Relaxed structures: Y2RhSi2

Films of Y2RhSi2 with (010) faces were cut to different thicknesses. Each has the bulk's composition, and bare surfaces. The in-plane lattice was held at the bulk's, and all atoms relaxed.

Y2RhSi2 (C2/m), relaxed in r2SCAN:
{"group": "C2/m", "cell": {"a": 10.569, "b": 4.208, "c": 10.075, "beta": 118.68}, "sites": [["Rh", "4i", 0.2265, 0.5, 0.8745], ["Si", "4i", 0.0111, 0.5, 0.3793], ["Si", "4i", 0.1418, 0.5, 0.0653], ["Y", "4i", 0.0009, 0, 0.1746], ["Y", "4i", 0.1846, 0, 0.6097]]}

Y2RhSi2 (C2/m), relaxed in PBEsol:
{"group": "C2/m", "cell": {"a": 10.496, "b": 4.171, "c": 9.972, "beta": 118.83}, "sites": [["Rh", "4i", 0.2261, 0.5, 0.8754], ["Si", "4i", 0.0101, 0.5, 0.378], ["Si", "4i", 0.1417, 0.5, 0.0657], ["Y", "4i", 0.0032, 0, 0.176], ["Y", "4i", 0.1848, 0, 0.6079]]}

The (010) surface of Y2RhSi2 (C2/m), 4.2 Å film, relaxed in r2SCAN:
20
Lattice="10.5354 -0.0218 0 -4.7664 8.8765 0 0 0 15.0856" pbc="T T F"
Si 0.999 0.769 6.393
Y 7.058 0.804 6.425
Y -1.289 8.05 6.425
Si 4.77 8.085 6.393
Y 3.704 3.01 6.472
Y 2.065 5.844 6.472
Rh 0.537 3.117 6.87
Si 8.654 3.347 6.889
Si -2.885 5.508 6.889
Rh 5.232 5.738 6.87
Si 4.766 1.059 8.197
Rh 2.347 1.311 8.216
Rh 3.422 7.544 8.216
Si 1.003 7.796 8.197
Y 9.716 1.395 8.614
Y -3.947 7.46 8.614
Y 6.362 3.601 8.66
Si 1.885 3.658 8.693
Si 3.884 5.197 8.693
Y -0.593 5.253 8.66

The (010) surface of Y2RhSi2 (C2/m), 4.2 Å film, relaxed in PBEsol:
20
Lattice="10.4244 0 0 -4.6979 8.7955 0 0 0 15.0856" pbc="T T F"
Si 0.98 0.766 6.374
Si 4.746 8.029 6.374
Y 6.954 0.794 6.451
Y 3.731 3.034 6.501
Y 1.995 5.761 6.501
Y -1.227 8.001 6.451
Si 8.566 3.32 6.844
Si -2.84 5.476 6.844
Rh 0.539 3.091 6.885
Rh 5.187 5.704 6.885
Si 4.721 1.078 8.242
Rh 2.324 1.306 8.201
Rh 3.402 7.489 8.201
Si 1.005 7.717 8.242
Y 9.556 1.364 8.584
Y 6.334 3.604 8.634
Y -0.607 5.192 8.634
Y -3.83 7.432 8.584
Si 1.883 3.631 8.712
Si 3.843 5.164 8.712

The (010) surface of Y2RhSi2 (C2/m), 6.3 Å film, relaxed in r2SCAN:
30
Lattice="10.5354 -0.0218 0 -4.7664 8.8765 0 0 0 17.1712" pbc="T T F"
Si 0.993 0.748 6.478
Y 3.67 2.873 6.524
Si -1.793 3.415 6.472
Si 7.562 5.44 6.472
Y 2.099 5.981 6.524
Si 4.777 8.106 6.478
Y 6.996 0.682 6.564
Y -1.227 8.173 6.564
Rh 0.658 3.13 6.67
Rh 5.111 5.724 6.67
Si 4.786 1.15 8.586
Rh 2.236 1.303 8.586
Y -0.849 1.585 8.586
Y 6.597 3.644 8.586
Si 1.729 3.795 8.586
Si 4.04 5.06 8.586
Y -0.828 5.211 8.586
Y 6.618 7.27 8.586
Rh 3.534 7.552 8.586
Si 0.983 7.705 8.586
Rh 0.658 3.13 10.501
Rh 5.111 5.724 10.501
Y 6.996 0.682 10.608
Y 3.67 2.873 10.647
Y 2.099 5.981 10.647
Y -1.227 8.173 10.608
Si 0.993 0.748 10.693
Si -1.793 3.415 10.699
Si 7.562 5.44 10.699
Si 4.777 8.106 10.693

The (010) surface of Y2RhSi2 (C2/m), 6.3 Å film, relaxed in PBEsol:
30
Lattice="10.4244 0 0 -4.6979 8.7955 0 0 0 17.1712" pbc="T T F"
Si 0.996 0.744 6.495
Y 3.671 2.881 6.539
Si -1.755 3.37 6.495
Si 7.481 5.426 6.495
Y 2.056 5.915 6.539
Si 4.73 8.051 6.495
Y 6.913 0.691 6.605
Y -1.187 8.105 6.605
Rh 0.664 3.106 6.665
Rh 5.063 5.689 6.665
Si 4.739 1.162 8.586
Rh 2.212 1.308 8.586
Y 9.574 1.557 8.586
Y 6.536 3.619 8.586
Si 1.722 3.776 8.586
Si 4.005 5.019 8.586
Y -0.81 5.177 8.586
Y -3.848 7.239 8.586
Rh 3.515 7.488 8.586
Si 0.988 7.634 8.586
Rh 0.664 3.106 10.506
Rh 5.063 5.689 10.506
Y 6.913 0.691 10.566
Y 3.671 2.881 10.632
Y 2.056 5.915 10.632
Y -1.187 8.105 10.566
Si 0.996 0.744 10.676
Si -1.755 3.37 10.676
Si 7.481 5.426 10.676
Si 4.73 8.051 10.676

The (010) surface of Y2RhSi2 (C2/m), 8.3 Å film, relaxed in r2SCAN:
40
Lattice="10.5354 -0.0218 0 -4.7664 8.8765 0 0 0 19.2568" pbc="T T F"
Si 0.926 0.775 6.374
Si 4.843 8.079 6.374
Y 7.053 0.718 6.472
Y 3.683 2.936 6.534
Si -1.794 3.42 6.546
Si 7.563 5.435 6.546
Y 2.086 5.918 6.534
Y -1.284 8.136 6.472
Rh 0.617 3.119 6.719
Rh 5.152 5.735 6.719
Si 4.786 1.114 8.423
Rh 2.269 1.164 8.397
Si 0.983 7.741 8.423
Rh 3.5 7.691 8.397
Y -0.83 1.575 8.666
Si 1.712 3.689 8.657
Y 6.578 3.698 8.664
Y -0.809 5.157 8.664
Si 4.057 5.166 8.657
Y 6.599 7.279 8.666
Si 1.173 0.738 10.6
Y 6.842 0.708 10.592
Y 3.714 2.852 10.591
Y 2.055 6.003 10.591
Y -1.072 8.147 10.592
Si 4.596 8.117 10.6
Si 8.634 3.292 10.834
Si -2.865 5.563 10.834
Rh 0.615 3.263 10.86
Rh 5.154 5.591 10.86
Rh 2.268 1.308 12.538
Rh 3.501 7.547 12.538
Si 4.678 1.007 12.711
Y -0.798 1.491 12.723
Y 6.567 7.364 12.723
Si 1.091 7.847 12.711
Y 6.367 3.687 12.785
Y -0.598 5.167 12.785
Si 1.958 3.652 12.882
Si 3.811 5.203 12.882

The (010) surface of Y2RhSi2 (C2/m), 8.3 Å film, relaxed in PBEsol:
40
Lattice="10.4244 0 0 -4.6979 8.7955 0 0 0 19.2568" pbc="T T F"
Si 0.931 0.768 6.4
Si 4.796 8.027 6.4
Y 6.965 0.708 6.547
Y -1.239 8.087 6.547
Y 3.702 2.964 6.573
Si -1.749 3.385 6.556
Si 7.476 5.411 6.556
Y 2.024 5.831 6.573
Rh 0.639 3.109 6.727
Rh 5.087 5.687 6.727
Rh 2.232 1.21 8.42
Rh 3.495 7.586 8.42
Si 4.734 1.138 8.461
Si 0.993 7.657 8.461
Y 9.582 1.556 8.654
Si 1.712 3.682 8.683
Y 6.523 3.663 8.662
Y -0.796 5.133 8.662
Si 4.014 5.113 8.683
Y -3.856 7.239 8.654
Si 1.151 0.715 10.574
Y 6.765 0.735 10.594
Y 3.705 2.841 10.603
Y 2.021 5.954 10.603
Y -1.038 8.061 10.594
Si 4.575 8.08 10.574
Rh 0.631 3.188 10.837
Si 8.554 3.259 10.796
Si -2.828 5.536 10.796
Rh 5.095 5.608 10.837
Rh 2.224 1.289 12.53
Rh 3.502 7.507 12.53
Si 4.612 1.013 12.7
Y 9.586 1.433 12.684
Y 6.322 3.69 12.71
Y -0.596 5.106 12.71
Y -3.859 7.362 12.684
Si 1.114 7.783 12.7
Si 1.932 3.629 12.857
Si 3.794 5.166 12.857
